Relaxed structures: Ba3ZrTi2O9

In Ba3ZrTi2O9, one O atom in 18 (next to 2 Ti) was replaced by N or F. All runs used one cell of 30 atoms, in which the atoms and the lattice relaxed.

Ba3ZrTi2O9 (Cmm2), relaxed in PBEsol (VASP):
{"group": "Cmm2", "cell": {"a": 5.697, "b": 17.097, "c": 4.159}, "sites": [["Ba", "2a", 0, 0, 0.58], ["Ba", "4e", 0, 0.3306, 0.586], ["O", "2b", 0, 0.5, 0.5696], ["O", "4c", 0.25, 0.25, 0.0623], ["O", "4e", 0, 0.1686, 0.5452], ["O", "8f", 0.2406, 0.0869, 0.0637], ["Ti", "4e", 0, 0.1686, 0.1077], ["Zr", "2b", 0, 0.5, 0.0735]]}

N substituting for O (next to 2 Ti) in Ba3ZrTi2O9 (Cmm2), 1 in 18, spin-polarized, relaxed in PBEsol (VASP):
30
Lattice="5.7059 0.0193 4.1884 -5.7059 -0.0193 4.1884 2.8239 -8.5371 0" pbc="T T T"
Ba 2.838 -2.886 1.714
Ba -0.038 -5.643 1.758
Ba 0 -0.014 1.753
O 2.788 -5.684 1.865
O 0.015 -2.861 1.955
Ti 2.811 -5.658 3.693
Ti 5.719 -2.86 3.693
Ti -2.875 -5.701 3.761
Ti -0.007 -2.856 3.761
O -1.502 -7.065 3.931
O 1.45 -7.078 3.932
O 7.167 -7.066 3.927
O 4.229 -6.998 3.91
O -1.441 -4.278 3.936
O 1.455 -4.262 3.927
N 4.265 -4.259 3.915
O -4.332 -1.478 3.932
O -1.38 -1.492 3.931
O 1.362 -1.452 3.927
O 4.301 -1.52 3.91
Zr -2.853 -0.01 3.88
Zr 2.853 0.01 3.878
Ba 2.824 -8.523 5.942
Ba -0.015 -5.652 5.902
Ba 2.862 -2.894 5.946
O -2.853 -0.01 5.996
O 2.853 0.01 5.991
O 2.809 -5.677 6.143
O 0.035 -2.853 6.054
O 1.369 -4.275 8.116

F substituting for O (next to 2 Ti) in Ba3ZrTi2O9 (Cmm2), 1 in 18, relaxed in PBEsol (VASP):
30
Lattice="5.7419 0.0372 4.1071 -5.7419 -0.0372 4.1071 2.8151 -8.588 0" pbc="T T T"
Ba 2.816 -8.586 1.738
Ba -0.036 -5.692 1.729
Ba 2.869 -2.909 1.73
O -0.012 -2.908 1.802
O 2.832 -5.684 1.863
Ti 2.717 -5.786 3.731
Ti -2.906 -5.729 3.697
Ti -0.02 -2.897 3.697
Ti 5.84 -2.765 3.731
O -1.532 -7.124 3.828
O 1.415 -7.114 3.817
O 4.208 -7.06 3.845
O 7.18 -7.072 3.818
O -1.463 -4.313 3.816
O 1.429 -4.301 3.843
F 4.278 -4.275 3.846
O -4.342 -1.511 3.817
O -1.394 -1.501 3.828
O 1.377 -1.478 3.818
O 4.349 -1.491 3.845
Zr -2.871 -0.019 3.813
Zr 2.871 0.019 3.814
Ba -0.053 -5.679 5.837
Ba 2.851 -2.896 5.836
Ba 0 -0.002 5.845
O 2.827 -5.68 5.909
O -2.871 -0.019 5.867
O 2.871 0.019 5.874
O -0.017 -2.904 5.97
O 1.387 -4.287 7.95
